Relaxed structures: NaIBr2

Films of NaIBr2 with (11-20) faces were cut to different thicknesses. Each has the bulk's composition, and bare surfaces. Indices refer to the conventional cell of the ordered crystal (P63/mmc). The in-plane lattice was held at the bulk's, and all atoms relaxed.

NaIBr2 (P63/mmc), relaxed in PBEsol:
{"group": "P6_3/mmc", "cell": {"a": 4.589, "c": 16.282}, "sites": [["Br", "4f", "1/3", "2/3", 0.0838], ["I", "2c", "1/3", "2/3", 0.25], ["Na", "2a", 0, 0, 0]]}

NaIBr2 (P63/mmc), relaxed in r2SCAN+D3(BJ):
{"group": "P6_3/mmc", "cell": {"a": 4.454, "c": 16.618}, "sites": [["Br", "4f", "1/3", "2/3", 0.0865], ["I", "2c", "1/3", "2/3", 0.25], ["Na", "2a", 0, 0, 0]]}

The (11-20) surface of NaIBr2 (P63/mmc), 4.6 Å film, relaxed in HSE06:
16
Lattice="16.4457 0 0 0 8.065 0 0 0 15.3017" pbc="T T F"
Br 9.624 1.928 6.151
I 12.334 1.935 6.238
Br 15.044 1.928 6.151
Br 1.401 6.137 6.151
I 4.111 6.13 6.238
Br 6.822 6.137 6.151
Na 0 4.032 7.523
Na 8.223 4.032 7.523
Na 0 0 7.779
Na 8.223 0 7.779
I 4.111 2.098 9.064
I 12.334 5.967 9.064
Br 1.401 2.104 9.151
Br 6.822 2.104 9.151
Br 9.624 5.961 9.151
Br 15.044 5.961 9.151

The (11-20) surface of NaIBr2 (P63/mmc), 4.6 Å film, relaxed in PBEsol:
16
Lattice="16.2833 0 0 0 7.948 0 0 0 15.3017" pbc="T T F"
Br 9.501 1.875 6.118
Br 14.923 1.875 6.118
Br 1.36 6.073 6.118
Br 6.782 6.073 6.118
I 12.212 1.889 6.233
I 4.071 6.059 6.233
Na 0 3.974 7.496
Na 8.142 3.974 7.496
Na 0 0 7.805
Na 8.142 0 7.805
I 4.071 2.085 9.068
I 12.212 5.863 9.068
Br 1.36 2.099 9.184
Br 6.782 2.099 9.184
Br 9.501 5.849 9.184
Br 14.923 5.849 9.184

The (11-20) surface of NaIBr2 (P63/mmc), 4.6 Å film, relaxed in r2SCAN:
16
Lattice="16.5818 0 0 0 7.8868 0 0 0 15.3017" pbc="T T F"
Br 9.704 1.857 6.146
Br 15.168 1.857 6.146
Br 1.414 6.03 6.146
Br 6.877 6.03 6.146
I 12.436 1.872 6.251
I 4.145 6.015 6.251
Na 0 3.943 7.492
Na 8.291 3.943 7.492
Na 0 0 7.81
Na 8.291 0 7.81
I 4.145 2.071 9.051
I 12.436 5.816 9.051
Br 1.414 2.086 9.156
Br 6.877 2.086 9.156
Br 9.704 5.8 9.156
Br 15.168 5.8 9.156

The (11-20) surface of NaIBr2 (P63/mmc), 4.6 Å film, relaxed in r2SCAN+D3(BJ):
16
Lattice="16.616 0 0 0 7.7144 0 0 0 15.3017" pbc="T T F"
Br 9.732 1.569 6.222
Br 15.191 1.569 6.222
Br 1.424 6.145 6.222
Br 6.884 6.145 6.222
I 12.462 1.614 6.323
I 4.154 6.1 6.323
Na 0 3.857 7.138
Na 8.308 3.857 7.138
Na 0 0 8.164
Na 8.308 0 8.164
I 4.154 2.243 8.979
I 12.462 5.472 8.979
Br 1.424 2.288 9.08
Br 6.884 2.288 9.08
Br 9.732 5.427 9.08
Br 15.191 5.427 9.08

The (11-20) surface of NaIBr2 (P63/mmc), 6.9 Å film, relaxed in HSE06:
24
Lattice="16.4457 0 0 0 8.065 0 0 0 17.6034" pbc="T T F"
Br 9.62 1.521 6.429
Br 15.048 1.521 6.429
I 12.334 1.578 6.449
Br 1.397 6.544 6.429
I 4.111 6.487 6.449
Br 6.826 6.544 6.429
Na 0 4.032 6.674
Na 8.223 4.032 6.674
Na 0 0 8.802
Na 8.223 0 8.802
Br 1.421 2.592 8.802
I 4.111 2.596 8.802
Br 6.801 2.592 8.802
Br 9.644 5.473 8.802
I 12.334 5.469 8.802
Br 15.024 5.473 8.802
Na 0 4.032 10.929
Na 8.223 4.032 10.929
Br 9.62 1.521 11.174
Br 15.048 1.521 11.174
I 12.334 1.578 11.154
Br 1.397 6.544 11.174
I 4.111 6.487 11.154
Br 6.826 6.544 11.174

The (11-20) surface of NaIBr2 (P63/mmc), 6.9 Å film, relaxed in PBEsol:
24
Lattice="16.2833 0 0 0 7.948 0 0 0 17.6034" pbc="T T F"
Br 9.495 1.451 6.471
I 12.212 1.518 6.513
Br 14.93 1.451 6.471
I 4.071 6.43 6.513
Br 1.354 6.497 6.471
Br 6.788 6.497 6.471
Na 0 3.974 6.656
Na 8.142 3.974 6.656
Na 0 0 8.802
Na 8.142 0 8.802
Br 1.377 2.582 8.802
I 4.071 2.592 8.802
Br 6.764 2.582 8.802
Br 9.519 5.366 8.802
I 12.212 5.356 8.802
Br 14.906 5.366 8.802
Na 0 3.974 10.948
Na 8.142 3.974 10.948
Br 9.495 1.451 11.133
I 12.212 1.518 11.091
Br 14.93 1.451 11.133
I 4.071 6.43 11.091
Br 1.354 6.497 11.133
Br 6.788 6.497 11.133

The (11-20) surface of NaIBr2 (P63/mmc), 6.9 Å film, relaxed in r2SCAN:
24
Lattice="16.5818 0 0 0 7.8868 0 0 0 17.6034" pbc="T T F"
Br 9.7 1.435 6.495
Br 15.173 1.435 6.495
I 12.436 1.494 6.521
I 4.145 6.393 6.521
Br 1.409 6.452 6.495
Br 6.882 6.452 6.495
Na 0 3.943 6.672
Na 8.291 3.943 6.672
Na 0 0 8.802
Na 8.291 0 8.802
Br 1.434 2.561 8.802
I 4.145 2.559 8.802
Br 6.857 2.561 8.802
Br 9.725 5.326 8.802
I 12.436 5.328 8.802
Br 15.148 5.326 8.802
Na 0 3.943 10.932
Na 8.291 3.943 10.932
Br 9.7 1.435 11.108
Br 15.173 1.435 11.108
I 12.436 1.494 11.082
I 4.145 6.393 11.082
Br 1.409 6.452 11.108
Br 6.882 6.452 11.108

The (11-20) surface of NaIBr2 (P63/mmc), 6.9 Å film, relaxed in r2SCAN+D3(BJ):
24
Lattice="16.616 0 0 0 7.7144 0 0 0 17.6034" pbc="T T F"
Br 9.729 1.369 6.514
I 12.462 1.43 6.549
Br 15.195 1.369 6.514
Br 1.421 6.346 6.514
I 4.154 6.284 6.549
Br 6.887 6.346 6.514
Na 0 3.857 6.662
Na 8.308 3.857 6.662
Na 0 0 8.802
Na 8.308 0 8.802
Br 1.446 2.525 8.802
I 4.154 2.514 8.802
Br 6.862 2.525 8.802
Br 9.754 5.189 8.802
I 12.462 5.2 8.802
Br 15.17 5.189 8.802
Na 0 3.857 10.942
Na 8.308 3.857 10.942
Br 9.729 1.369 11.089
I 12.462 1.43 11.054
Br 15.195 1.369 11.089
Br 1.421 6.346 11.089
I 4.154 6.284 11.054
Br 6.887 6.346 11.089

The (11-20) surface of NaIBr2 (P63/mmc), 9.2 Å film, relaxed in HSE06:
32
Lattice="16.4457 0 0 0 8.065 0 0 0 19.9052" pbc="T T F"
Br 9.619 1.552 6.319
Br 15.049 1.552 6.319
Br 1.396 6.513 6.319
Br 6.827 6.513 6.319
I 12.334 1.599 6.36
I 4.111 6.466 6.36
Na 0 4.032 6.809
Na 8.223 4.032 6.809
Na 0 0 8.514
Na 8.223 0 8.514
Br 1.414 2.624 8.931
I 4.111 2.624 8.882
Br 6.809 2.624 8.931
Br 9.637 5.441 8.931
I 12.334 5.441 8.882
Br 15.032 5.441 8.931
Br 9.637 1.408 10.974
I 12.334 1.409 11.023
Br 15.032 1.408 10.974
Br 1.414 6.657 10.974
I 4.111 6.656 11.023
Br 6.809 6.657 10.974
Na 0 4.032 11.391
Na 8.223 4.032 11.391
Na 0 0 13.096
Na 8.223 0 13.096
I 4.111 2.433 13.546
I 12.334 5.632 13.546
Br 1.396 2.48 13.587
Br 6.827 2.48 13.587
Br 9.619 5.585 13.587
Br 15.049 5.585 13.587

The (11-20) surface of NaIBr2 (P63/mmc), 9.2 Å film, relaxed in PBEsol:
32
Lattice="16.2833 0 0 0 7.948 0 0 0 19.9052" pbc="T T F"
Br 9.496 1.491 6.358
Br 14.929 1.491 6.358
I 12.212 1.552 6.425
I 4.071 6.396 6.425
Br 1.354 6.457 6.358
Br 6.787 6.457 6.358
Na 0 3.974 6.817
Na 8.142 3.974 6.817
Na 0 0 8.55
Na 8.142 0 8.55
I 4.071 2.613 8.928
I 12.212 5.335 8.928
Br 1.37 2.61 8.969
Br 6.772 2.61 8.969
Br 9.512 5.338 8.969
Br 14.913 5.338 8.969
Br 9.512 1.364 10.936
Br 14.913 1.364 10.936
Br 1.37 6.584 10.936
Br 6.772 6.584 10.936
I 12.212 1.361 10.977
I 4.071 6.587 10.977
Na 0 3.974 11.355
Na 8.142 3.974 11.355
Na 0 0 13.088
Na 8.142 0 13.088
I 4.071 2.422 13.48
Br 1.354 2.483 13.547
Br 6.787 2.483 13.547
Br 9.496 5.465 13.547
I 12.212 5.526 13.48
Br 14.929 5.465 13.547

The (11-20) surface of NaIBr2 (P63/mmc), 9.2 Å film, relaxed in r2SCAN:
32
Lattice="16.5818 0 0 0 7.8868 0 0 0 19.9052" pbc="T T F"
Br 9.7 1.466 6.413
Br 15.173 1.466 6.413
Br 1.409 6.42 6.413
Br 6.882 6.42 6.413
I 12.436 1.518 6.461
I 4.145 6.369 6.461
Na 0 3.943 6.818
Na 8.291 3.943 6.818
Na 0 0 8.59
Na 8.291 0 8.59
I 4.145 2.583 8.907
I 12.436 5.304 8.907
Br 1.427 2.588 8.951
Br 6.864 2.588 8.951
Br 9.718 5.299 8.951
Br 15.155 5.299 8.951
Br 9.718 1.355 10.954
I 12.436 1.361 10.998
Br 15.155 1.355 10.954
Br 1.427 6.532 10.954
I 4.145 6.526 10.998
Br 6.864 6.532 10.954
Na 0 3.943 11.315
Na 8.291 3.943 11.315
Na 0 0 13.087
Na 8.291 0 13.087
I 4.145 2.425 13.444
I 12.436 5.462 13.444
Br 1.409 2.477 13.492
Br 6.882 2.477 13.492
Br 9.7 5.41 13.492
Br 15.173 5.41 13.492

The (11-20) surface of NaIBr2 (P63/mmc), 9.2 Å film, relaxed in r2SCAN+D3(BJ):
32
Lattice="16.616 0 0 0 7.7144 0 0 0 19.9052" pbc="T T F"
Br 9.73 1.397 6.459
Br 15.194 1.397 6.459
I 12.462 1.452 6.517
Br 1.422 6.318 6.459
I 4.154 6.263 6.517
Br 6.886 6.318 6.459
Na 0 3.857 6.812
Na 8.308 3.857 6.812
Na 0 0 8.637
Na 8.308 0 8.637
I 4.154 2.535 8.912
I 12.462 5.18 8.912
Br 1.44 2.547 8.952
Br 6.868 2.547 8.952
Br 9.748 5.167 8.952
Br 15.176 5.167 8.952
Br 9.748 1.31 10.953
I 12.462 1.322 10.994
Br 15.176 1.31 10.953
Br 1.44 6.404 10.953
I 4.154 6.392 10.994
Br 6.868 6.404 10.953
Na 0 3.857 11.268
Na 8.308 3.857 11.268
Na 0 0 13.093
Na 8.308 0 13.093
I 4.154 2.406 13.388
Br 1.422 2.461 13.446
Br 6.886 2.461 13.446
Br 9.73 5.254 13.446
I 12.462 5.309 13.388
Br 15.194 5.254 13.446

The (11-20) surface of NaIBr2 (P63/mmc), 11.5 Å film, relaxed in HSE06:
40
Lattice="16.4457 0 0 0 8.065 0 0 0 22.2069" pbc="T T F"
Br 9.62 1.528 6.361
Br 15.049 1.528 6.361
I 12.334 1.578 6.391
Br 1.397 6.537 6.361
I 4.111 6.487 6.391
Br 6.826 6.537 6.361
Na 0 4.032 6.704
Na 8.223 4.032 6.704
Na 0 0 8.633
Na 8.223 0 8.633
Br 1.415 2.628 8.835
I 4.111 2.635 8.811
Br 6.808 2.628 8.835
Br 9.638 5.437 8.835
I 12.334 5.43 8.811
Br 15.031 5.437 8.835
Br 9.626 1.331 11.103
Br 15.042 1.331 11.103
I 12.334 1.352 11.103
Na 0 4.032 11.103
Na 8.223 4.032 11.103
Br 1.403 6.734 11.103
I 4.111 6.713 11.103
Br 6.82 6.734 11.103
Br 1.415 2.628 13.372
I 4.111 2.635 13.396
Br 6.808 2.628 13.372
Br 9.638 5.437 13.372
I 12.334 5.43 13.396
Br 15.031 5.437 13.372
Na 0 0 13.574
Na 8.223 0 13.574
Na 0 4.032 15.503
Na 8.223 4.032 15.503
Br 9.62 1.528 15.846
Br 15.049 1.528 15.846
I 12.334 1.578 15.816
Br 1.397 6.537 15.846
I 4.111 6.487 15.816
Br 6.826 6.537 15.846

The (11-20) surface of NaIBr2 (P63/mmc), 11.5 Å film, relaxed in PBEsol:
40
Lattice="16.2833 0 0 0 7.948 0 0 0 22.2069" pbc="T T F"
Br 9.496 1.462 6.424
Br 14.929 1.462 6.424
Br 1.354 6.486 6.424
Br 6.787 6.486 6.424
I 12.212 1.525 6.478
I 4.071 6.423 6.478
Na 0 3.974 6.71
Na 8.142 3.974 6.71
Na 0 0 8.683
Na 8.142 0 8.683
I 4.071 2.615 8.849
I 12.212 5.333 8.849
Br 1.372 2.604 8.862
Br 6.77 2.604 8.862
Br 9.514 5.344 8.862
Br 14.911 5.344 8.862
Br 9.501 1.297 11.103
I 12.212 1.318 11.103
Br 14.924 1.297 11.103
Na 0 3.974 11.103
Na 8.142 3.974 11.103
I 4.071 6.63 11.103
Br 1.359 6.651 11.103
Br 6.782 6.651 11.103
Br 1.372 2.604 13.345
Br 6.77 2.604 13.345
Br 9.514 5.344 13.345
Br 14.911 5.344 13.345
I 4.071 2.615 13.358
I 12.212 5.333 13.358
Na 0 0 13.523
Na 8.142 0 13.523
Na 0 3.974 15.497
Na 8.142 3.974 15.497
I 12.212 1.525 15.729
I 4.071 6.423 15.729
Br 9.496 1.462 15.782
Br 14.929 1.462 15.782
Br 1.354 6.486 15.782
Br 6.787 6.486 15.782

The (11-20) surface of NaIBr2 (P63/mmc), 11.5 Å film, relaxed in r2SCAN:
40
Lattice="16.5818 0 0 0 7.8868 0 0 0 22.2069" pbc="T T F"
Br 9.7 1.443 6.479
Br 15.173 1.443 6.479
I 12.436 1.495 6.515
Br 1.409 6.444 6.479
I 4.145 6.392 6.515
Br 6.882 6.444 6.479
Na 0 3.943 6.739
Na 8.291 3.943 6.739
Na 0 0 8.715
Na 8.291 0 8.715
Br 1.429 2.586 8.875
I 4.145 2.59 8.855
Br 6.862 2.586 8.875
Br 9.719 5.301 8.875
I 12.436 5.297 8.855
Br 15.153 5.301 8.875
Br 9.707 1.297 11.103
I 12.436 1.319 11.103
Br 15.166 1.297 11.103
Na 0 3.943 11.103
Na 8.291 3.943 11.103
Br 1.416 6.59 11.103
I 4.145 6.568 11.103
Br 6.875 6.59 11.103
Br 1.429 2.586 13.332
Br 6.862 2.586 13.332
Br 9.719 5.301 13.332
Br 15.153 5.301 13.332
I 4.145 2.59 13.352
I 12.436 5.297 13.352
Na 0 0 13.492
Na 8.291 0 13.492
Na 0 3.943 15.468
Na 8.291 3.943 15.468
Br 9.7 1.443 15.728
Br 15.173 1.443 15.728
I 12.436 1.495 15.692
Br 1.409 6.444 15.728
I 4.145 6.392 15.692
Br 6.882 6.444 15.728

The (11-20) surface of NaIBr2 (P63/mmc), 11.5 Å film, relaxed in r2SCAN+D3(BJ):
40
Lattice="16.616 0 0 0 7.7144 0 0 0 22.2069" pbc="T T F"
Br 9.73 1.376 6.544
Br 15.194 1.376 6.544
Br 1.422 6.338 6.544
Br 6.886 6.338 6.544
I 12.462 1.431 6.59
I 4.154 6.283 6.59
Na 0 3.857 6.765
Na 8.308 3.857 6.765
Na 0 0 8.767
Na 8.308 0 8.767
Br 1.443 2.543 8.904
I 4.154 2.541 8.89
Br 6.865 2.543 8.904
Br 9.751 5.171 8.904
I 12.462 5.174 8.89
Br 15.173 5.171 8.904
Br 9.74 1.264 11.103
I 12.462 1.288 11.103
Br 15.184 1.264 11.103
Na 0 3.857 11.103
Na 8.308 3.857 11.103
I 4.154 6.427 11.103
Br 1.432 6.451 11.103
Br 6.876 6.451 11.103
Br 1.443 2.543 13.303
I 4.154 2.541 13.316
Br 6.865 2.543 13.303
Br 9.751 5.171 13.303
I 12.462 5.174 13.316
Br 15.173 5.171 13.303
Na 0 0 13.44
Na 8.308 0 13.44
Na 0 3.857 15.442
Na 8.308 3.857 15.442
I 12.462 1.431 15.617
I 4.154 6.283 15.617
Br 9.73 1.376 15.663
Br 15.194 1.376 15.663
Br 1.422 6.338 15.663
Br 6.886 6.338 15.663
